Tetragonal InGaAlTe4 from first principles

This crystal was built from In2AlTe4 (I-42m) by replacing 50% of the In by Ga in an ordered pattern, then rearranging the Ga and In atoms into a pattern of space group P-4.

PBEsol: plane-wave DFT (our DFT code), gave the structure
HSE06: hybrid DFT (our DFT code), at the PBEsol geometry
HSEsol: hybrid DFT (our DFT code), at the PBEsol geometry

Computing times, on virtual CPUs of a shared AMD EPYC server
Method | k-points | One run
PBEsol (our DFT code) | 5×5×3 | 49 s on 1 CPU
r2SCAN (VASP) | 5×5×3 | not given
HSE06 (our DFT code) | 5×5×3 | 87 s on 8 CPUs
HSEsol (our DFT code) | 5×5×3 | 1.8 min on 8 CPUs
One run is the wall time to compute the 14-atom cell from scratch, at fixed geometry with those k-points, plus any analysis of its bands, orbitals and charges, which differs between methods.

HSE06 tends to make a metal's bands too wide and its moments too large, so a GGA is often nearer to measurement. HSEsol tends to make a metal's bands too wide and its moments too large, so a GGA is often nearer to measurement. HSEsol is HSE06's screened hybrid on PBEsol in place of PBE. The density of states is a broadened average over interpolated bands, and can be 20% or more from the value at the Fermi level itself. In PBEsol another ordering, of space group I-4, lies 9 meV/atom lower.

The crystal is tetragonal, P-421m (No. 113), with a = 6.642 Å, c = 10.308 Å. Its sites are Al 2c (0, 1/2, 0.2337); Ga 2a (0, 0, 0); In 2b (0, 0, 1/2); Te 4e (0.255, 0.245, 0.3418), 4e (0.743, 0.243, 0.1339).

Property | Method and value
Formation energy (eV/atom) | PBEsol gives −0.249
Volume per atom (Å³) | PBEsol gives 32.48
Density of states within 0.4 eV of E_F (states/eV per atom) | PBEsol gives 0.28, HSE06 gives 0.23, HSEsol gives 0.23

It has no band gap in PBEsol. It has none in HSE06 or HSEsol either. The machine-learned potential MACE-MPA-0 has no result, as it relaxes the crystal to another structure.